Relaxed structures: Cd3S2Se

In Cd3S2Se, every Cd atom was replaced by Mg, Cu or Hg. Each began in the structure of Cd3S2Se, and the atoms and the lattice relaxed within its symmetry.

Cd3S2Se (R3m), relaxed in N12 (VASP):
{"group": "R3m", "cell": {"a": 4.191, "c": 30.798}, "sites": [["Cd", "3a", 0, 0, 0.0002], ["Cd", "3a", 0, 0, 0.5587], ["Cd", "3a", 0, 0, 0.7746], ["S", "3a", 0, 0, 0.6925], ["S", "3a", 0, 0, 0.9179], ["Se", "3a", 0, 0, 0.4728]]}

Cd3S2Se (R3m), relaxed in LDA (VASP):
{"group": "R3m", "cell": {"a": 4.143, "c": 30.464}, "sites": [["Cd", "3a", 0, 0, 0.0001], ["Cd", "3a", 0, 0, 0.5587], ["Cd", "3a", 0, 0, 0.7746], ["S", "3a", 0, 0, 0.6926], ["S", "3a", 0, 0, 0.9177], ["Se", "3a", 0, 0, 0.473]]}

Cd3S2Se (R3m), relaxed in HSE06 (our DFT code):
{"group": "R3m", "cell": {"a": 4.225, "c": 31.009}, "sites": [["Cd", "3a", 0, 0, 0.2252], ["Cd", "3a", 0, 0, 0.4413], ["Cd", "3a", 0, 0, 0.9999], ["S", "3a", 0, 0, 0.0823], ["S", "3a", 0, 0, 0.3074], ["Se", "3a", 0, 0, 0.5272]]}

Mg3S2Se (R3m), relaxed in LDA (VASP):
{"group": "R3m", "cell": {"a": 4.038, "c": 29.387}, "sites": [["Mg", "3a", 0, 0, 0], ["Mg", "3a", 0, 0, 0.2252], ["Mg", "3a", 0, 0, 0.4405], ["S", "3a", 0, 0, 0.0825], ["S", "3a", 0, 0, 0.308], ["Se", "3a", 0, 0, 0.5272]]}

Mg3S2Se (R3m), relaxed in HSE06 (our DFT code):
{"group": "R3m", "cell": {"a": 4.084, "c": 29.747}, "sites": [["Mg", "3a", 0, 0, 0], ["Mg", "3a", 0, 0, 0.2252], ["Mg", "3a", 0, 0, 0.4406], ["S", "3a", 0, 0, 0.0824], ["S", "3a", 0, 0, 0.3078], ["Se", "3a", 0, 0, 0.5274]]}

Cu3S2Se (R3m), relaxed in PBEsol (our DFT code):
{"group": "R3m", "cell": {"a": 3.618, "c": 28.096}, "sites": [["Cu", "3a", 0, 0, 0.0012], ["Cu", "3a", 0, 0, 0.229], ["Cu", "3a", 0, 0, 0.4409], ["S", "3a", 0, 0, 0.0808], ["S", "3a", 0, 0, 0.3067], ["Se", "3a", 0, 0, 0.5247]]}

Cu3S2Se (R3m), relaxed in N12 (VASP):
{"group": "R3m", "cell": {"a": 3.638, "c": 28.132}, "sites": [["Cu", "3a", 0, 0, 0.0011], ["Cu", "3a", 0, 0, 0.2293], ["Cu", "3a", 0, 0, 0.4403], ["S", "3a", 0, 0, 0.0809], ["S", "3a", 0, 0, 0.307], ["Se", "3a", 0, 0, 0.5247]]}

Cu3S2Se (R3m), relaxed in LDA (VASP):
{"group": "R3m", "cell": {"a": 3.583, "c": 27.892}, "sites": [["Cu", "3a", 0, 0, 0.5589], ["Cu", "3a", 0, 0, 0.7709], ["Cu", "3a", 0, 0, 0.9987], ["S", "3a", 0, 0, 0.6934], ["S", "3a", 0, 0, 0.9193], ["Se", "3a", 0, 0, 0.4754]]}

Cu3S2Se (R3m), relaxed in r2SCAN+SOC (our DFT code):
{"group": "R3m", "cell": {"a": 3.656, "c": 28.218}, "sites": [["Cu", "3a", 0, 0, 0.5591], ["Cu", "3a", 0, 0, 0.7713], ["Cu", "3a", 0, 0, 0.9989], ["S", "3a", 0, 0, 0.6934], ["S", "3a", 0, 0, 0.919], ["Se", "3a", 0, 0, 0.475]]}

Cu3S2Se (R3m), relaxed in HSE06 (our DFT code):
{"group": "R3m", "cell": {"a": 3.627, "c": 28.935}, "sites": [["Cu", "3a", 0, 0, 0.0019], ["Cu", "3a", 0, 0, 0.2296], ["Cu", "3a", 0, 0, 0.4416], ["S", "3a", 0, 0, 0.0802], ["S", "3a", 0, 0, 0.306], ["Se", "3a", 0, 0, 0.5241]]}

Hg3S2Se (R3m), relaxed in LDA (VASP):
{"group": "R3m", "cell": {"a": 4.182, "c": 30.8}, "sites": [["Hg", "3a", 0, 0, 0.2257], ["Hg", "3a", 0, 0, 0.4412], ["Hg", "3a", 0, 0, 0.9998], ["S", "3a", 0, 0, 0.0823], ["S", "3a", 0, 0, 0.3074], ["Se", "3a", 0, 0, 0.527]]}

Hg3S2Se (R3m), relaxed in HSE06 (our DFT code):
{"group": "R3m", "cell": {"a": 4.247, "c": 31.254}, "sites": [["Hg", "3a", 0, 0, 0.0001], ["Hg", "3a", 0, 0, 0.5585], ["Hg", "3a", 0, 0, 0.7746], ["S", "3a", 0, 0, 0.6928], ["S", "3a", 0, 0, 0.9178], ["Se", "3a", 0, 0, 0.4729]]}

Hg3S2Se (R3m), held on the lattice of Cd3S2Se, relaxed in r2SCAN (our DFT code):
{"group": "R3m", "cell": {"a": 4.219, "c": 30.964}, "sites": [["Hg", "3a", 0, 0, 0.0003], ["Hg", "3a", 0, 0, 0.5588], ["Hg", "3a", 0, 0, 0.7744], ["S", "3a", 0, 0, 0.6925], ["S", "3a", 0, 0, 0.9177], ["Se", "3a", 0, 0, 0.473]]}

Hg3S2Se (R3m), held on the lattice of Cd3S2Se, relaxed in PBEsol (our DFT code):
{"group": "R3m", "cell": {"a": 4.179, "c": 30.706}, "sites": [["Hg", "3a", 0, 0, 0.2257], ["Hg", "3a", 0, 0, 0.4411], ["Hg", "3a", 0, 0, 0.9997], ["S", "3a", 0, 0, 0.0823], ["S", "3a", 0, 0, 0.3075], ["Se", "3a", 0, 0, 0.5269]]}

Hg3S2Se (R3m), held on the lattice of Cd3S2Se, relaxed in LDA (VASP):
{"group": "R3m", "cell": {"a": 4.143, "c": 30.465}, "sites": [["Hg", "3a", 0, 0, 0.0003], ["Hg", "3a", 0, 0, 0.5589], ["Hg", "3a", 0, 0, 0.7742], ["S", "3a", 0, 0, 0.6925], ["S", "3a", 0, 0, 0.9177], ["Se", "3a", 0, 0, 0.4731]]}

Hg3S2Se (R3m), held on the lattice of Cd3S2Se, relaxed in r2SCAN+SOC (our DFT code):
{"group": "R3m", "cell": {"a": 4.217, "c": 30.955}, "sites": [["Hg", "3a", 0, 0, 0.2256], ["Hg", "3a", 0, 0, 0.4412], ["Hg", "3a", 0, 0, 0.9997], ["S", "3a", 0, 0, 0.0823], ["S", "3a", 0, 0, 0.3075], ["Se", "3a", 0, 0, 0.5271]]}

Hg3S2Se (R3m), held on the lattice of Cd3S2Se, relaxed in HSE06 (our DFT code):
{"group": "R3m", "cell": {"a": 4.225, "c": 31.008}, "sites": [["Hg", "3a", 0, 0, 0.2254], ["Hg", "3a", 0, 0, 0.4414], ["Hg", "3a", 0, 0, 0.9998], ["S", "3a", 0, 0, 0.0823], ["S", "3a", 0, 0, 0.3074], ["Se", "3a", 0, 0, 0.5271]]}
